Magnetic moments of Mn4IrSi7 (I-4m2)

The starting structure is that of Ti4AlGe7 (I-4m2), with Ti replaced by Mn, Ge replaced by Si, and Al replaced by Ir.

Method
VASP relaxed the atoms and the lattice in PBE, with PBE PAW potentials (Si, Mn_pv, Ir), a 520 eV cutoff, Gaussian smearing of 0.1 eV and 8×8×8 k-points along the computed cell's own vectors. The spins are collinear and spin–orbit coupling is left out, so no moment has an orbital part. An atom's moment is the part within a sphere round it, so the atoms' moments needn't add up to the cell's. In a test, such moments on V to Ni lay typically 0.2 to 0.4 μB from measured ordered moments. In a test, a search of spin orders like the one below ended with antiparallel spins for three in four known antiferromagnets, and with parallel ones for seven in eight ferromagnets.

Computing times, on virtual CPUs of a shared Intel Xeon server
Method | k-points | Work | Runs | Total CPU time
PBE (VASP) | 8×8×8 | 1 cell of 12 atoms, relaxed | 8 | 3.3 h
A total includes any relaxation, mostly from another method's geometry, and further runs for band edges, spin states, other properties or references, whose cells and meshes can differ.

A machine-learned potential finds that the relaxed structure, once disturbed, distorts and gains about 78 meV per atom or more. The PBE formation energy is against the pure elements, each relaxed by the same method, and has no fitted corrections. In a test on known compounds, such values lay typically 0.05 eV per atom from measured enthalpies, and over 0.18 in one case of ten. It doesn't show whether the crystal is stable against other compounds.

Structure
The crystal is tetragonal (I-4m2). Its 12-atom cell in JSON:
{"lattice_angstrom": [[0.0, -3.454, 0.0], [-3.454, 0.0, 0.0], [1.727, -1.727, -12.5588]], "species": ["Si", "Si", "Si", "Si", "Si", "Si", "Si", "Mn", "Mn", "Mn", "Mn", "Ir"], "fractional": [[0.6708, 0.3292, 0.6584], [0.9055, 0.5945, 0.1891], [0.5945, 0.9055, 0.8109], [0.3292, 0.6708, 0.3416], [0.5, 0.5, 0.0], [0.75, 0.75, 0.5], [0.0, 0.0, 0.0], [0.8388, 0.1612, 0.3224], [0.0672, 0.4328, 0.8657], [0.4328, 0.0672, 0.1343], [0.1612, 0.8388, 0.6776], [0.25, 0.25, 0.5]]}

Spin moments in μB, in the same order of atoms:
PBE: 0.02 0.00 0.00 −0.02 0.00 0.00 0.00 1.61 1.52 −1.52 −1.61 0.00

Results
Property | Method and value
Net spin moment of the 12-atom cell | PBE gives 0.00 μB
Formation energy | PBE gives −0.222 eV/atom
Volume | PBE gives 12.49 Å³ per atom

In PBE the state given has antiparallel spins that cancel, and no gap or one of under 0.1 eV. Its spins started with sizes of 4 μB on Mn. The crystal was first relaxed from a start with parallel spins, and two other patterns of signs were then tried at that geometry. The lower lay 32 meV per atom of Mn below the first state, so it was relaxed in its turn and is the one given. The first had parallel spins, with a net moment of 5.36 μB for this cell. An order that wasn't tried may lie lower. The relaxation kept the symmetry of the atoms and their starting spins. Any distortions of under 0.02 Å were then averaged out.